Relaxed structures: Sc6NiGa2

One point defect at a time was put into Sc6NiGa2: Sc vacancy (13-fold site); Ni-on-Sc antisite (13-fold site); Ga vacancy. The perfect cell has 27 atoms. Its lattice was held, and the atoms relaxed.

A neutral Sc vacancy (13-fold site) in Sc6NiGa2 (P-62m), 27-atom cell, spin-polarized, relaxed in r2SCAN:
{"group": "Amm2", "cell": {"a": 10.428, "b": 13.532, "c": 7.812}, "sites": [["Ga", "4e", 0.5, 0.1682, 0.5013], ["Ga", "8f", 0.1699, 0.169, 0.5011], ["Ni", "2a", 0, 0, 0.9651], ["Ni", "4c", 0.3256, 0, 0.0015], ["Sc", "2b", 0.5, 0, 0.7565], ["Sc", "4c", 0.1693, 0, 0.7367], ["Sc", "4c", 0.3431, 0, 0.4032], ["Sc", "4d", 0, 0.1995, 0.8065], ["Sc", "4e", 0.5, 0.1223, 0.1208], ["Sc", "8f", 0.1606, 0.1196, 0.1332], ["Sc", "8f", 0.3295, 0.1999, 0.8009]]}

A neutral Sc vacancy (13-fold site) in Sc6NiGa2 (P-62m), 27-atom cell, spin-polarized, relaxed in PBEsol:
{"group": "Amm2", "cell": {"a": 10.268, "b": 13.415, "c": 7.745}, "sites": [["Ga", "4e", 0.5, 0.1684, 0.5019], ["Ga", "8f", 0.1727, 0.1704, 0.5015], ["Ni", "2a", 0, 0, 0.9629], ["Ni", "4c", 0.3254, 0, 0.0026], ["Sc", "2b", 0.5, 0, 0.7564], ["Sc", "4c", 0.1695, 0, 0.7355], ["Sc", "4c", 0.341, 0, 0.3991], ["Sc", "4d", 0, 0.1975, 0.8065], ["Sc", "4e", 0.5, 0.1228, 0.1228], ["Sc", "8f", 0.1603, 0.1215, 0.1322], ["Sc", "8f", 0.3321, 0.1975, 0.8029]]}

A neutral Ni-on-Sc antisite (13-fold site) in Sc6NiGa2 (P-62m), 27-atom cell, spin-polarized, relaxed in r2SCAN:
{"group": "Amm2", "cell": {"a": 10.428, "b": 13.532, "c": 7.812}, "sites": [["Ga", "4e", 0.5, 0.1678, 0.4999], ["Ga", "8f", 0.1567, 0.1642, 0.5015], ["Ni", "2a", 0, 0, 0.3545], ["Ni", "2a", 0, 0, 0.9829], ["Ni", "4c", 0.3257, 0, 0.0008], ["Sc", "2b", 0.5, 0, 0.7536], ["Sc", "4c", 0.1639, 0, 0.7404], ["Sc", "4c", 0.3379, 0, 0.4038], ["Sc", "4d", 0, 0.1981, 0.8082], ["Sc", "4e", 0.5, 0.122, 0.1204], ["Sc", "8f", 0.1578, 0.1179, 0.1385], ["Sc", "8f", 0.3272, 0.2006, 0.8005]]}

A neutral Ni-on-Sc antisite (13-fold site) in Sc6NiGa2 (P-62m), 27-atom cell, spin-polarized, relaxed in PBEsol:
{"group": "Amm2", "cell": {"a": 10.268, "b": 13.415, "c": 7.745}, "sites": [["Ga", "4e", 0.5, 0.1682, 0.4997], ["Ga", "8f", 0.1556, 0.1642, 0.5019], ["Ni", "2a", 0, 0, 0.3584], ["Ni", "2a", 0, 0, 0.9819], ["Ni", "4c", 0.3255, 0, 0.9979], ["Sc", "2b", 0.5, 0, 0.751], ["Sc", "4c", 0.1632, 0, 0.7387], ["Sc", "4c", 0.3349, 0, 0.4], ["Sc", "4d", 0, 0.1959, 0.8097], ["Sc", "4e", 0.5, 0.122, 0.1202], ["Sc", "8f", 0.1572, 0.1191, 0.1403], ["Sc", "8f", 0.328, 0.1988, 0.8019]]}

A neutral Ga vacancy in Sc6NiGa2 (P-62m), 27-atom cell, spin-polarized, relaxed in r2SCAN:
{"group": "P-6", "cell": {"a": 7.812, "c": 10.428}, "sites": [["Ga", "1e", "2/3", "1/3", 0], ["Ga", "2h", "1/3", "2/3", 0.36], ["Ga", "2i", "2/3", "1/3", 0.307], ["Ni", "1b", 0, 0, 0.5], ["Ni", "2g", 0, 0, 0.1675], ["Sc", "3j", 0.2529, 0.2295, 0], ["Sc", "3k", 0.4153, 0.0257, 0.5], ["Sc", "6l", 0.0003, 0.7525, 0.3331], ["Sc", "6l", 0.0247, 0.4178, 0.1661]]}

A neutral Ga vacancy in Sc6NiGa2 (P-62m), 27-atom cell, spin-polarized, relaxed in PBEsol:
{"group": "P-6", "cell": {"a": 7.745, "c": 10.268}, "sites": [["Ga", "1e", "2/3", "1/3", 0], ["Ga", "2h", "1/3", "2/3", 0.3613], ["Ga", "2i", "2/3", "1/3", 0.3008], ["Ni", "1b", 0, 0, 0.5], ["Ni", "2g", 0, 0, 0.167], ["Sc", "3j", 0.2578, 0.2294, 0], ["Sc", "3k", 0.4126, 0.0246, 0.5], ["Sc", "6l", 0.031, 0.4184, 0.1649], ["Sc", "6l", 0.2504, 0.2483, 0.333]]}
